Relaxed structures: In4Al3As4Sb3

One point defect at a time was put into In4Al3As4Sb3: Sb-on-As antisite (site 1 of 4); As vacancy (site 4 of 4). The perfect cell has 28 atoms. Its lattice was held, and the atoms relaxed.

In4Al3As4Sb3 (Imm2), relaxed in r2SCAN (VASP):
{"group": "Imm2", "cell": {"a": 4.326, "b": 4.339, "c": 42.867}, "sites": [["Al", "2a", 0, 0, 0.3158], ["Al", "2a", 0, 0, 0.469], ["Al", "2a", 0, 0, 0.7539], ["As", "2b", 0, 0.5, 0.1418], ["As", "2b", 0, 0.5, 0.2849], ["As", "2b", 0, 0.5, 0.5708], ["As", "2b", 0, 0.5, 0.9993], ["In", "2a", 0, 0, 0.0353], ["In", "2a", 0, 0, 0.1773], ["In", "2a", 0, 0, 0.6062], ["In", "2a", 0, 0, 0.8924], ["Sb", "2b", 0, 0.5, 0.4332], ["Sb", "2b", 0, 0.5, 0.7183], ["Sb", "2b", 0, 0.5, 0.8516]]}

In4Al3As4Sb3 (Imm2), relaxed in PBEsol (VASP):
{"group": "Imm2", "cell": {"a": 4.319, "b": 4.331, "c": 42.648}, "sites": [["Al", "2b", 0, 0.5, 0.3158], ["Al", "2b", 0, 0.5, 0.469], ["Al", "2b", 0, 0.5, 0.7539], ["As", "2a", 0, 0, 0.1418], ["As", "2a", 0, 0, 0.2849], ["As", "2a", 0, 0, 0.5708], ["As", "2a", 0, 0, 0.9994], ["In", "2b", 0, 0.5, 0.0353], ["In", "2b", 0, 0.5, 0.1773], ["In", "2b", 0, 0.5, 0.6062], ["In", "2b", 0, 0.5, 0.8924], ["Sb", "2a", 0, 0, 0.4331], ["Sb", "2a", 0, 0, 0.7181], ["Sb", "2a", 0, 0, 0.8518]]}

A neutral Sb-on-As antisite (site 1 of 4) in In4Al3As4Sb3 (Imm2), 28-atom cell, relaxed in r2SCAN (VASP):
28
Lattice="-4.3389 4.3256 0 -4.3389 -4.3256 0 2.1695 2.1628 21.4335" pbc="T T T"
In -6.44 -0.001 1.608
In -2.238 0.001 1.608
As -2.169 -2.163 3.116
As -2.169 2.163 3.119
In -4.338 -2.19 4.62
In -4.34 2.19 4.62
As -4.339 0 6.104
As 0 0 6.155
In -6.492 -0.004 7.633
In -2.186 0.004 7.633
Sb -2.169 -2.163 9.368
Sb -2.169 2.163 9.38
Al -4.345 2.167 10.886
Al 0.006 2.159 10.886
As -4.339 0 12.194
As 0 0 12.2
Al -2.171 0.018 13.502
Al -2.168 4.308 13.502
Sb -2.169 -2.163 14.987
Sb -2.169 2.163 15.056
In -4.378 2.163 16.751
In 0.04 2.162 16.751
Sb -4.339 0 18.491
Sb 0 0 18.491
Al -2.17 0.122 20.011
Al -2.169 4.204 20.011
Sb -2.169 -2.163 21.393
As -2.169 2.163 21.426

A neutral Sb-on-As antisite (site 1 of 4) in In4Al3As4Sb3 (Imm2), 28-atom cell, relaxed in PBEsol (VASP):
28
Lattice="-4.3313 4.3194 0 -4.3313 -4.3194 0 2.1656 2.1597 21.3241" pbc="T T T"
As -4.331 0 0.004
In -6.432 -0.001 1.601
In -2.231 0.001 1.601
As -2.166 -2.16 3.101
As -2.166 2.16 3.103
In -4.33 -2.187 4.597
In -4.333 2.187 4.597
As -4.331 0 6.072
As 0 0 6.125
In -6.48 -0.004 7.593
In -2.183 0.004 7.593
Sb -2.166 -2.16 9.313
Sb -2.166 2.16 9.327
Al -4.338 2.164 10.83
Al 0.007 2.155 10.83
As -4.331 0 12.131
As 0 0 12.139
Al -2.168 0.022 13.434
Al -2.164 4.297 13.434
Sb -2.166 -2.16 14.911
Sb -2.166 2.16 14.99
In -4.374 2.16 16.665
In 0.043 2.159 16.665
Sb -4.331 0 18.39
Sb 0 0 18.391
Al -2.166 0.124 19.908
Al -2.165 4.196 19.908
Sb -2.166 -2.16 21.282

A neutral As vacancy (site 4 of 4) in In4Al3As4Sb3 (Imm2), 28-atom cell, relaxed in r2SCAN (VASP):
27
Lattice="-4.3389 4.3256 0 -4.3389 -4.3256 0 2.1695 2.1628 21.4335" pbc="T T T"
As -4.339 0 0.098
As 0 0 0.205
In -6.448 -0.27 1.753
In -2.23 0.27 1.753
As -2.169 -2.163 2.91
In -4.411 -2.102 4.328
In -4.266 2.102 4.328
As 0 0 5.84
As -4.339 0 5.956
In -6.547 0.036 7.457
In -2.131 -0.036 7.457
Sb -2.169 2.163 9.227
Sb -2.169 -2.163 9.278
Al -4.325 2.151 10.821
Al -0.014 2.174 10.821
As -4.339 0 12.193
As 0 0 12.168
Al -2.158 -0.007 13.543
Al -2.181 4.333 13.543
Sb -2.169 -2.163 15.124
Sb -2.169 2.163 15.103
In -4.328 2.126 16.898
In -0.011 2.2 16.898
Sb 0 0 18.632
Sb -4.339 0 18.742
Al -2.107 -0.028 20.261
Al -2.232 4.353 20.261

A neutral As vacancy (site 4 of 4) in In4Al3As4Sb3 (Imm2), 28-atom cell, relaxed in PBEsol (VASP):
27
Lattice="-4.3313 4.3194 0 -4.3313 -4.3194 0 2.1656 2.1597 21.3241" pbc="T T T"
As -4.331 0 0.152
As 0 0 0.268
In -6.433 -0.421 1.81
In -2.229 0.421 1.81
As -2.166 -2.16 2.706
In -4.304 -2.108 4.259
In -4.358 2.108 4.259
As 0 0 5.768
As -4.331 0 5.873
In -6.533 0.025 7.383
In -2.13 -0.025 7.383
Sb -2.166 -2.16 9.188
Sb -2.166 2.16 9.153
Al -4.321 2.146 10.751
Al -0.01 2.173 10.751
As -4.331 0 12.131
As 0 0 12.096
Al -2.148 -0.008 13.484
Al -2.183 4.327 13.484
Sb -2.166 2.16 15.048
Sb -2.166 -2.16 15.072
In -4.318 2.1 16.844
In -0.013 2.219 16.844
Sb 0 0 18.543
Sb -4.331 0 18.714
Al -2.075 -0.031 20.21
Al -2.256 4.35 20.21
